Relaxed structures: Ga3Al2Sb5

In Ga3Al2Sb5, every Al atom was replaced by B or In. Each began in the structure of Ga3Al2Sb5, and the atoms and the lattice relaxed within its symmetry.

Ga3B2Sb5 (R3m), relaxed in PBEsol:
{"group": "R3m", "cell": {"a": 4.065, "c": 50.363}, "sites": [["B", "3a", 0, 0, 0.6046], ["B", "3a", 0, 0, 0.9961], ["Ga", "3a", 0, 0, 0.206], ["Ga", "3a", 0, 0, 0.3948], ["Ga", "3a", 0, 0, 0.8004], ["Sb", "3a", 0, 0, 0.0413], ["Sb", "3a", 0, 0, 0.2582], ["Sb", "3a", 0, 0, 0.4467], ["Sb", "3a", 0, 0, 0.6496], ["Sb", "3a", 0, 0, 0.8523]]}
